Computed properties of Pb3Ge2SeTe4 (R3m)

This crystal was modelled from Pb3Sn2SeTe4 (R3m; itself made from PbTe by substitution) by replacing Sn by Ge.

Structure relaxed by PBEsol in our DFT code. Also run on that structure: the hybrid HSE06 (our DFT code). Relaxed separately: the machine-learned potential PET-OMAD-S.

Computing times, on virtual CPUs of a shared AMD EPYC server
Method | k-points | One run
PBEsol (our DFT code) | 8×8×8 | 3.7 min on 1 CPU
r2SCAN (VASP) | 8×8×8 | not given
TASK (VASP) | 8×8×8 | not given
r2SCAN0 (our DFT code) | 4×4×4 | 2.2 min on 4 CPUs
HSE06 (our DFT code) | 8×8×8 | 1.8 min on 16 CPUs
PET-OMAD-S | n/a | under 1 s on 1 CPU
One run is the wall time to compute the 10-atom cell from scratch, at fixed geometry with those k-points, plus any analysis of its bands, orbitals and charges, which differs between methods.

Spin-orbit coupling is left out of the properties listed below, though the crystal holds Pb and Te.

The crystal is trigonal (R3m). Its primitive cell in extended XYZ format, in Å:
10
Lattice="4.3372 0 0 -2.1686 -3.7561 0 0 2.5041 -17.928" pbc="T T T"
Se 2.169 -1.252 -7.313
Ge 2.169 -1.252 -12.658
Ge 0 0 -15.919
Te 2.169 -1.252 -17.551
Te 0 -2.504 -3.595
Te 0 0 -11.064
Te 2.169 1.252 -14.311
Pb 2.169 -1.252 -1.605
Pb 0 0 -5.554
Pb 2.169 1.252 -9.033

Ge has 6 Te at 2.97 to 3.00 Å.

Property | PBEsol | HSE06 | PET-OMAD-S
Band gap (eV) | 0.34 | 0.73 | n/a
Formation energy (eV/atom) | −0.279 | n/a | −0.279
Volume per atom (Å³) | 29.21 | n/a | 29.20
Harmonic-mean electron mass (m_e) | 0.111 | 0.128 | n/a
Harmonic-mean hole mass (m_e) | 0.08 | 0.09 | n/a
Highest TO phonon at Γ (cm⁻¹) | 153 | n/a | 157

In PBEsol the gap is indirect; the valence edge is mainly Te p and Pb s. r2SCAN0 typically makes a semiconductor's gap 0.7 eV too wide. The hybrid r2SCAN0 in our DFT code disagrees on the band gap, giving 1.45 eV. Local-orbital PBEsol in the program PySCF disagrees on the band gap, giving 0.05 eV.

The polar vibrations of monochalcogenides of Ge, Sn or Pb are sensitive to the pseudopotential, the basis and, with a narrow gap or none, the k-mesh. Under one functional, two programs can differ on them by tens of cm⁻¹, and even on whether the cell is stable, so a difference between methods needn't come from the functional. At 0 K, PBEsol finds it unstable, with imaginary vibration at the zone centre (down to 31i cm⁻¹).